Relaxed structures: CaLa3Se4

One point defect at a time was put into CaLa3Se4: Se vacancy (next to 1 Ca and 5 La); La vacancy (site 2 of 2); Se interstitial. The perfect cell has 32 atoms. Its lattice was held, and the atoms relaxed.

CaLa3Se4 (Cmmm), relaxed in r2SCAN:
{"group": "Cmmm", "cell": {"a": 8.602, "b": 12.132, "c": 4.278}, "sites": [["Ca", "2a", 0, 0, 0], ["La", "2b", 0, 0.5, 0], ["La", "4f", 0.25, 0.25, 0.5], ["Se", "4h", 0.2409, 0, 0.5], ["Se", "4i", 0, 0.2449, 0]]}

A neutral Se vacancy (next to 1 Ca and 5 La) in CaLa3Se4 (Cmmm), 32-atom cell, relaxed in r2SCAN:
{"group": "Imm2", "cell": {"a": 8.602, "b": 17.114, "c": 12.132}, "sites": [["Ca", "2a", 0, 0, 0.0009], ["Ca", "2b", 0, 0.5, 0.0017], ["Ca", "4d", 0, 0.2495, 0], ["La", "2a", 0, 0, 0.4984], ["La", "2b", 0, 0.5, 0.4994], ["La", "4d", 0, 0.2487, 0.4995], ["La", "8e", 0.2485, 0.1244, 0.2511], ["La", "8e", 0.2496, 0.1264, 0.7493], ["Se", "2a", 0, 0, 0.2444], ["Se", "2a", 0, 0, 0.755], ["Se", "2b", 0, 0.5, 0.2456], ["Se", "4d", 0, 0.2486, 0.2446], ["Se", "4d", 0, 0.2514, 0.7551], ["Se", "8e", 0.24, 0.3751, 0], ["Se", "8e", 0.242, 0.125, 0.9999]]}

A neutral Se vacancy (next to 1 Ca and 5 La) in CaLa3Se4 (Cmmm), 32-atom cell, relaxed in PBEsol:
{"group": "Imm2", "cell": {"a": 8.48, "b": 16.883, "c": 11.965}, "sites": [["Ca", "2a", 0, 0, 0.0008], ["Ca", "2b", 0, 0.5, 0.0014], ["Ca", "4d", 0, 0.2495, 0], ["La", "2a", 0, 0, 0.4987], ["La", "2b", 0, 0.5, 0.4972], ["La", "4d", 0, 0.2492, 0.4995], ["La", "8e", 0.2484, 0.1246, 0.2511], ["La", "8e", 0.2498, 0.3736, 0.2497], ["Se", "2a", 0, 0, 0.245], ["Se", "2a", 0, 0, 0.7546], ["Se", "2b", 0, 0.5, 0.2452], ["Se", "4d", 0, 0.2481, 0.245], ["Se", "4d", 0, 0.2513, 0.7546], ["Se", "8e", 0.2409, 0.375, 0.9999], ["Se", "8e", 0.2425, 0.1248, 0.0003]]}

A neutral La vacancy (site 2 of 2) in CaLa3Se4 (Cmmm), 32-atom cell, relaxed in r2SCAN:
{"group": "C2/m", "cell": {"a": 14.872, "b": 17.114, "c": 8.602, "beta": 125.34}, "sites": [["Ca", "8j", 0.2466, 0.377, 0.9925], ["La", "2a", 0, 0, 0], ["La", "2b", 0, 0.5, 0], ["La", "2c", 0, 0, 0.5], ["La", "4g", 0, 0.2484, 0], ["La", "4h", 0, 0.2524, 0.5], ["La", "8j", 0.2494, 0.3749, 0.5023], ["Se", "4i", 0.2492, 0.5, 0.2421], ["Se", "4i", 0.2495, 0.5, 0.7533], ["Se", "8j", 0.0024, 0.3754, 0.7536], ["Se", "8j", 0.0054, 0.1249, 0.7538], ["Se", "8j", 0.25, 0.2491, 0.7596]]}

A neutral La vacancy (site 2 of 2) in CaLa3Se4 (Cmmm), 32-atom cell, relaxed in PBEsol:
{"group": "C2/m", "cell": {"a": 14.665, "b": 16.883, "c": 8.48, "beta": 125.33}, "sites": [["Ca", "8j", 0.247, 0.3768, 0.4933], ["La", "2a", 0, 0, 0], ["La", "2c", 0, 0, 0.5], ["La", "2d", 0, 0.5, 0.5], ["La", "4g", 0, 0.2521, 0], ["La", "4h", 0, 0.2493, 0.5], ["La", "8j", 0.2496, 0.375, 0.0023], ["Se", "4i", 0.2481, 0.5, 0.2515], ["Se", "4i", 0.2493, 0.5, 0.7427], ["Se", "8j", 0.0021, 0.3764, 0.2512], ["Se", "8j", 0.0051, 0.1251, 0.2541], ["Se", "8j", 0.2499, 0.251, 0.7408]]}

A neutral Se interstitial in CaLa3Se4 (Cmmm), 32-atom cell, relaxed in r2SCAN:
{"group": "Imm2", "cell": {"a": 8.602, "b": 17.114, "c": 12.132}, "sites": [["Ca", "4d", 0, 0.125, 0.9943], ["Ca", "4d", 0, 0.373, 0.0027], ["La", "4c", 0.2397, 0.5, 0.7446], ["La", "4c", 0.2439, 0.5, 0.255], ["La", "4d", 0, 0.1316, 0.5038], ["La", "4d", 0, 0.3756, 0.5002], ["La", "8e", 0.2484, 0.2479, 0.7492], ["Se", "2a", 0, 0, 0.3772], ["Se", "4c", 0.2132, 0.5, 0.0171], ["Se", "4c", 0.2403, 0, 0.001], ["Se", "4d", 0, 0.1227, 0.7535], ["Se", "4d", 0, 0.1388, 0.2258], ["Se", "4d", 0, 0.3727, 0.7561], ["Se", "4d", 0, 0.3742, 0.248], ["Se", "8e", 0.2411, 0.2489, 0.9988]]}

A neutral Se interstitial in CaLa3Se4 (Cmmm), 32-atom cell, relaxed in PBEsol:
{"group": "Imm2", "cell": {"a": 8.48, "b": 16.883, "c": 11.965}, "sites": [["Ca", "4d", 0, 0.1277, 0.002], ["Ca", "4d", 0, 0.3758, 0.9948], ["La", "4c", 0.2392, 0, 0.7444], ["La", "4c", 0.2458, 0, 0.2532], ["La", "4d", 0, 0.1247, 0.4997], ["La", "4d", 0, 0.3674, 0.5046], ["La", "8e", 0.2494, 0.252, 0.7501], ["Se", "2b", 0, 0.5, 0.3783], ["Se", "4c", 0.214, 0, 0.0147], ["Se", "4c", 0.2417, 0.5, 0.9999], ["Se", "4d", 0, 0.1252, 0.2475], ["Se", "4d", 0, 0.1278, 0.7553], ["Se", "4d", 0, 0.3628, 0.2278], ["Se", "4d", 0, 0.3767, 0.7539], ["Se", "8e", 0.2403, 0.2519, 0.9998]]}
